Relaxed structures: SrCu2O2

In SrCu2O2, every Sr atom was replaced by Ca or Ba. Each began in the structure of SrCu2O2, and the atoms and the lattice relaxed within its symmetry.

SrCu2O2 (I41/amd), relaxed in vdW-DF3-opt2 (Quantum ESPRESSO):
{"group": "I4_1/amd", "origin": 2, "cell": {"a": 5.429, "c": 9.835}, "sites": [["Cu", "8c", 0, 0, 0], ["O", "8e", 0, 0.25, 0.1268], ["Sr", "4b", 0, 0.25, 0.375]]}

SrCu2O2 (I41/amd), relaxed in vdW-DF-C09 (SIESTA):
{"group": "I4_1/amd", "origin": 2, "cell": {"a": 5.384, "c": 9.85}, "sites": [["Cu", "8d", 0, 0, 0.5], ["O", "8e", 0, 0.25, 0.1215], ["Sr", "4a", 0, 0.25, 0.875]]}

CaCu2O2 (I41/amd), relaxed in PBEsol (Quantum ESPRESSO):
{"group": "I4_1/amd", "origin": 2, "cell": {"a": 5.2, "c": 9.454}, "sites": [["Ca", "4b", 0, 0.25, 0.375], ["Cu", "8c", 0, 0, 0], ["O", "8e", 0, 0.25, 0.1372]]}

CaCu2O2 (I41/amd), relaxed in vdW-DF3-opt2 (Quantum ESPRESSO):
{"group": "I4_1/amd", "origin": 2, "cell": {"a": 5.22, "c": 9.535}, "sites": [["Ca", "4b", 0, 0.25, 0.375], ["Cu", "8c", 0, 0, 0], ["O", "8e", 0, 0.25, 0.1375]]}

CaCu2O2 (I41/amd), relaxed in vdW-DF-C09 (SIESTA):
{"group": "I4_1/amd", "origin": 2, "cell": {"a": 5.166, "c": 9.563}, "sites": [["Ca", "4b", 0, 0.25, 0.375], ["Cu", "8c", 0, 0, 0], ["O", "8e", 0, 0.25, 0.1393]]}

BaCu2O2 (I41/amd), relaxed in vdW-DF3-opt2 (Quantum ESPRESSO):
{"group": "I4_1/amd", "origin": 2, "cell": {"a": 5.714, "c": 10.093}, "sites": [["Ba", "4a", 0, 0.25, 0.875], ["Cu", "8d", 0, 0, 0.5], ["O", "8e", 0, 0.25, 0.1357]]}

BaCu2O2 (I41/amd), relaxed in vdW-DF-C09 (SIESTA):
{"group": "I4_1/amd", "origin": 2, "cell": {"a": 5.658, "c": 10.077}, "sites": [["Ba", "4b", 0, 0.25, 0.375], ["Cu", "8c", 0, 0, 0], ["O", "8e", 0, 0.25, 0.1168]]}

BaCu2O2 (I41/amd), held on the lattice of SrCu2O2, relaxed in HSE06 (VASP):
{"group": "I4_1/amd", "origin": 2, "cell": {"a": 5.499, "c": 9.833}, "sites": [["Ba", "4a", 0, 0.25, 0.875], ["Cu", "8d", 0, 0, 0.5], ["O", "8e", 0, 0.25, 0.13]]}

BaCu2O2 (I41/amd), held on the lattice of SrCu2O2, relaxed in PBEsol (Quantum ESPRESSO):
{"group": "I4_1/amd", "origin": 2, "cell": {"a": 5.412, "c": 9.751}, "sites": [["Ba", "4b", 0, 0.25, 0.375], ["Cu", "8c", 0, 0, 0], ["O", "8e", 0, 0.25, 0.1206]]}

BaCu2O2 (I41/amd), held on the lattice of SrCu2O2, relaxed in vdW-DF3-opt2 (Quantum ESPRESSO):
{"group": "I4_1/amd", "origin": 2, "cell": {"a": 5.428, "c": 9.835}, "sites": [["Ba", "4b", 0, 0.25, 0.375], ["Cu", "8c", 0, 0, 0], ["O", "8e", 0, 0.25, 0.1209]]}

BaCu2O2 (I41/amd), held on the lattice of SrCu2O2, relaxed in vdW-DF-C09 (SIESTA):
{"group": "I4_1/amd", "origin": 2, "cell": {"a": 5.385, "c": 9.851}, "sites": [["Ba", "4a", 0, 0.25, 0.875], ["Cu", "8d", 0, 0, 0.5], ["O", "8e", 0, 0.25, 0.127]]}
